Relaxed structures: MoPd2Au2

Films of MoPd2Au2 with (10-10) faces were cut to different thicknesses. Each has the bulk's composition, and bare surfaces. Indices refer to the conventional cell of the ordered crystal (P-3m1). The in-plane lattice was held at the bulk's, and all atoms relaxed.

The (10-10) surface of MoPd2Au2 (P-3m1), 4.8 Å film, relaxed in r2SCAN:
10
Lattice="2.8046 0 0 0 11.8099 0 0 0 17.0242" pbc="T T F"
Pd 0 1.604 6.148
Au 0 4.204 7.001
Mo 1.402 11.66 7.549
Au 0 6.893 7.566
Pd 0 9.532 8.422
Pd 1.402 2.278 8.602
Mo 0 0.15 9.475
Au 1.402 4.916 9.458
Au 1.402 7.606 10.023
Pd 1.402 10.206 10.876

The (10-10) surface of MoPd2Au2 (P-3m1), 7.2 Å film, relaxed in r2SCAN:
15
Lattice="2.8046 0 0 0 11.8099 0 0 0 19.4388" pbc="T T F"
Pd 0 1.976 6.54
Au 0 7.123 6.644
Mo 1.402 -0.001 7.566
Au 0 4.538 7.806
Pd 0 9.57 7.974
Pd 1.402 2.258 8.914
Au 1.402 7.162 9.071
Mo 0 0 9.719
Au 1.402 4.648 10.368
Pd 1.402 9.552 10.524
Pd 0 2.24 11.465
Au 0 7.272 11.633
Mo 1.402 0.001 11.873
Au 0 4.687 12.794
Pd 0 9.834 12.898

The (10-10) surface of MoPd2Au2 (P-3m1), 9.7 Å film, relaxed in r2SCAN:
20
Lattice="2.8046 0 0 0 11.8099 0 0 0 21.8533" pbc="T T F"
Pd 0 1.968 6.523
Au 0 7.107 6.584
Mo 1.402 11.786 7.593
Au 0 4.548 7.831
Pd 0 9.546 7.981
Pd 1.402 2.258 8.887
Au 1.402 7.165 8.998
Mo 0 0.015 9.61
Au 1.402 4.611 10.408
Pd 1.402 9.643 10.503
Pd 0 2.167 11.35
Au 0 7.199 11.445
Mo 1.402 11.795 12.243
Au 0 4.645 12.855
Pd 0 9.552 12.966
Pd 1.402 2.264 13.872
Au 1.402 7.262 14.022
Mo 0 0.024 14.26
Au 1.402 4.703 15.27
Pd 1.402 9.842 15.33
